Monoclinic Cd3Zn8 from first principles

This crystal was built from Au3Cu8 (C2/m) by replacing Cu by Zn, then replacing Au by Cd.

Structure relaxed by PBEsol in our DFT code. Relaxed separately: the hybrid HSE06 (our DFT code), the machine-learned potential PET-OMat-S and r2SCAN (our DFT code).

Computing times, on virtual CPUs of a shared AMD EPYC server
Method | k-points | One run
PBEsol (our DFT code) | 10×10×4 | 1.7 min on 1 CPU
mBEEF (VASP) | 10×10×4 | not given
r2SCAN (our DFT code) | 10×10×4 | 50 s on 2 CPUs
HSE06 (our DFT code) | 10×10×4 | 61 s on 16 CPUs
HISS (our DFT code) | 10×10×4 | 59 s on 16 CPUs
PET-OMat-S | n/a | under 1 s on 1 CPU
One run is the wall time to compute the 11-atom cell from scratch, at fixed geometry with those k-points, plus any analysis of its bands, orbitals and charges, which differs between methods.

The cell's proportions changed by 26% as it relaxed. PBEsol: This metal's shear constants change too much with the k-mesh or smearing to give. HSE06 tends to make a metal's bands too wide and its moments too large, so a GGA is often nearer to measurement. The density of states is a broadened average over interpolated bands, and can be 20% or more from the value at the Fermi level itself.

data_Cd3Zn8
_symmetry_space_group_name_H-M 'C2/m'
_symmetry_Int_Tables_number 12
_cell_length_a 10.212
_cell_length_b 3.763
_cell_length_c 10.4
_cell_angle_alpha 90
_cell_angle_beta 115.03
_cell_angle_gamma 90
loop_
_atom_site_label
_atom_site_fract_x
_atom_site_fract_y
_atom_site_fract_z
Zn1 0.1729 0 0.2774
Zn2 0.7325 0 0.0825
Zn3 0.3542 0 0.5505
Zn4 0.4538 0 0.1831
Cd1 0 0 0
Cd2 0.1002 0 0.6406

Property | PBEsol | HSE06 | PET-OMat-S | r2SCAN
Formation energy (eV/atom) | 0.081 | 0.067 | 0.059 | 0.089
Volume per atom (Å³) | 16.46 | 17.61 | 17.67 | 16.88
Bulk modulus (GPa) | n/a | n/a | 52 | n/a
Density of states within 0.4 eV of E_F (states/eV per atom) | 0.29 | 0.26 | n/a | 0.26
Highest phonon at Γ (cm⁻¹) | 200 | n/a | 176 | 195

It has no band gap in PBEsol, and the states at the Fermi level are mainly Zn p and Zn s. It has none in HSE06 or HISS either.

At 0 K, PET-OMat-S finds no imaginary vibration in a supercell of 44 atoms. In PBEsol it is unstable against its elements.